Computed properties of MgHgAsBr (P3m1)

MgHgAsBr was built from MgCdAsBr (P3m1; itself made from MgTe by substitution) by replacing Cd by Hg.

How was it computed?
Structure relaxed by PBE in the program VASP. Also run on that structure: the hybrid HSE06 (VASP). Relaxed separately: the machine-learned potential PET-OMAD-S+D3(BJ) and SCAN (VASP).

Computing times, on virtual CPUs of a shared server
Method | k-points | One run
PBE (VASP) | 8×8×4 | 44 s on 1 CPU
SCAN (VASP) | 8×8×4 | 4.1 min on 2 CPUs
HSE06 (VASP) | 4×4×2 | 2.7 min on 1 CPU
PET-OMAD-S+D3(BJ) | n/a | under 1 s on 1 CPU
One run is the wall time to compute the 4-atom cell from scratch, at fixed geometry with those k-points, plus any analysis of its bands, orbitals and charges, which differs between methods.

A machine-learned potential finds that this structure, once disturbed, distorts and gains at least 17 meV per atom. Spin-orbit coupling is left out of the properties listed below, though the crystal holds Hg. The formation energy's elemental references include the Br2 molecule.

What does the calculation predict?
Property | PBE | HSE06 | PET-OMAD-S+D3(BJ) | SCAN
Band gap (eV) | 0.00 | 0.64 | n/a | 0.15
Formation energy (eV/atom) | −0.454 | n/a | −0.390 | −0.548
Volume per atom (Å³) | 31.85 | n/a | 28.71 | 30.40
Highest TO phonon at Γ (cm⁻¹) | 281 | n/a | 329 | n/a

It has no band gap in PBE.

What is known of its stability?
At 0 K, PBE finds a vibration that is very soft or unstable.

Where are the atoms?
The crystal is trigonal (P3m1). Its primitive cell in extended XYZ format, in Å:
4
Lattice="4.5077 0 0 -2.2538 3.9037 0 0 0 7.2406" pbc="T T T"
Mg 2.254 1.301 3.275
As 0 2.602 2.92
Br 2.254 1.301 5.997
Hg 0 2.602 0.406

Mg has 3 As at 2.63 and 1 Br at 2.72 Å; Hg has 1 As at 2.51 and 3 Br at 3.08 Å.